Relaxed structures: Pd6Ge2S

The amount of Mn in Pd6Ge2S was varied, by putting it in place of one Pd atom (4-fold site) in cells of 27, 18 and 9 atoms. In each cell the atoms and the lattice relaxed.

Pd6Ge2S (P-62m), relaxed in PBEsol:
{"group": "P-62m", "cell": {"a": 6.911, "c": 3.151}, "sites": [["Ge", "2c", "1/3", "2/3", 0], ["Pd", "3f", 0, 0.2825, 0], ["Pd", "3g", 0, 0.6181, 0.5], ["S", "1b", 0, 0, 0.5]]}

Pd6Ge2S (P-62m), relaxed in HSE06:
{"group": "P-62m", "cell": {"a": 6.844, "c": 3.281}, "sites": [["Ge", "2c", "1/3", "2/3", 0], ["Pd", "3f", 0, 0.2807, 0], ["Pd", "3g", 0, 0.6152, 0.5], ["S", "1b", 0, 0, 0.5]]}

Mn substituting for Pd (4-fold site) in Pd6Ge2S (P-62m), 5.56% Mn, spin-polarized, relaxed in PBEsol:
27
Lattice="3.4365 -5.9522 3.2371 3.3046 5.8847 3.2524 -6.7486 0.0805 3.2524" pbc="T T T"
S 0.157 -0.272 1.639
Mn 0.895 -1.55 3.231
Pd -1.771 -0.002 3.189
Pd 0.887 1.533 3.189
Ge 0.047 -3.834 3.251
Ge 3.297 -1.958 3.251
Ge -3.417 2.006 3.297
Ge -0.029 3.962 3.297
S 0.141 -0.245 4.797
Pd -4.112 0.011 4.795
Pd -1.328 2.3 4.817
Pd 2.046 3.567 4.795
Pd 2.024 -3.505 4.926
Pd -1.285 -2.271 4.925
Pd 2.609 -0.023 4.925
Ge -3.411 1.969 6.45
Ge 0 3.939 6.45
Pd -2.451 4.246 6.421
Pd -1.86 0.06 6.472
Pd 0.878 1.64 6.472
Pd -2.491 -4.208 6.576
Pd 0.935 -1.619 6.594
Pd 4.89 0.054 6.576
Pd -1.387 -2.18 8.148
S -0.031 0.053 8.137
Pd 2.581 0.111 8.148
Pd -1.364 2.362 8.124

Mn substituting for Pd (4-fold site) in Pd6Ge2S (P-62m), 5.56% Mn, spin-polarized, relaxed in HSE06 (doubtful):
27
Lattice="3.4188 -5.9215 3.2701 3.5059 5.9686 3.2638 -6.9219 -0.0519 3.2638" pbc="T T T"
S 0.059 -0.103 1.619
Pd -2.014 0.026 3.198
Pd 0.984 1.757 3.198
Ge -3.46 -2.025 3.277
Ge 3.483 1.984 3.277
Mn 0.851 -1.474 3.39
Pd 2.034 -3.522 4.765
Pd -1.384 -2.382 4.823
Pd 2.755 0.007 4.823
S -0.133 0.23 4.811
Pd -1.343 2.327 4.869
Pd -4.207 -0.172 5.004
Pd 2.253 3.557 5.004
Pd 0.92 -1.593 6.41
Ge -0.033 -3.918 6.459
Ge 3.41 -1.93 6.459
Pd -1.861 0.013 6.527
Pd 0.919 1.618 6.527
Pd -2.453 -4.338 6.608
Ge -3.356 -2.034 6.582
Pd 4.983 -0.044 6.608
Ge 3.439 1.889 6.582
Pd -2.44 4.226 6.585
Pd -1.226 -2.296 8.154
S 0.055 -0.096 8.172
Pd 2.601 -0.086 8.154
Pd -1.376 2.383 8.352

Mn substituting for Pd (4-fold site) in Pd6Ge2S (P-62m), 8.33% Mn, spin-polarized, relaxed in PBEsol:
18
Lattice="0.0013 -0.0023 -6.5714 3.3779 -5.8507 -0.0026 -3.3516 -5.8355 -0.0013" pbc="T T T"
Pd 0.911 -10.088 -6.472
Pd 1.53 -5.83 -6.471
Pd 1.962 -3.422 -4.957
S 0.141 -0.268 -4.968
Pd -0.766 -5.915 -4.889
Pd -1.245 -2.291 -4.888
Pd 0.857 -10.12 -3.34
Ge 0.042 -7.784 -3.286
Pd 1.584 -5.799 -3.338
Ge -0.031 -3.925 -3.285
Pd 0.934 -1.643 -3.121
Pd 1.968 -8.113 -1.626
Pd -0.709 -5.758 -1.625
Pd 2.062 -3.596 -1.582
S 0.004 -0.031 -1.57
Mn 0.825 -1.454 -0.113
Ge -0.091 -7.75 -0.034
Ge 0.006 -3.794 -0.033

Mn substituting for Pd (4-fold site) in Pd6Ge2S (P-62m), 8.33% Mn, spin-polarized, relaxed in HSE06 (doubtful):
18
Lattice="-0.0044 0.0077 -6.416 3.4424 -5.9625 0.0094 -3.5475 -6.0231 0.0047" pbc="T T T"
Ge 0.029 -7.994 -6.379
Ge -0.103 -4.096 -6.384
Pd 0.857 -10.322 -6.307
Pd 1.498 -5.977 -6.312
Pd 1.949 -3.402 -4.924
Pd -0.889 -6.165 -4.81
Pd -1.228 -2.386 -4.815
S 0.066 -0.14 -4.766
Pd 1.451 -5.936 -3.253
Pd 0.846 -10.261 -3.248
Ge -0.091 -7.973 -3.172
Ge -0.061 -3.981 -3.177
Pd 0.918 -1.616 -3.058
Pd -0.782 -6.036 -1.551
S 3.337 -5.805 -1.599
Pd -1.393 -2.414 -1.556
Pd 2.068 -3.607 -1.506
Mn 0.852 -1.502 -0.156

Mn substituting for Pd (4-fold site) in Pd6Ge2S (P-62m), 16.7% Mn, spin-polarized, relaxed in PBEsol:
9
Lattice="0.0001 -0.0001 -3.3454 3.3043 -5.7232 0.0001 -3.3325 -5.7395 0.0001" pbc="T T T"
Pd -0.696 -5.75 -1.673
Pd 1.947 -3.372 -1.673
Pd -1.31 -2.289 -1.673
S 0.123 -0.213 -1.673
Pd 0.819 -9.955 0
Ge -0.074 -7.621 0
Pd 1.575 -5.703 0
Ge 0 -3.763 0
Mn 0.835 -1.447 0

Mn substituting for Pd (4-fold site) in Pd6Ge2S (P-62m), 16.7% Mn, spin-polarized, relaxed in HSE06 (doubtful):
9
Lattice="0 -0.0001 -3.2507 3.4484 -5.9729 0.0002 -3.5305 -6.0203 0.0001" pbc="T T T"
Pd -0.779 -6.218 -1.625
S 3.448 -5.972 -1.625
Pd 1.937 -3.355 -1.625
Pd -1.204 -2.482 -1.625
Pd 0.878 -10.324 0
Ge 0.062 -8.015 0
Pd 1.523 -5.97 0
Ge -0.068 -4.108 0
Mn 0.856 -1.482 0
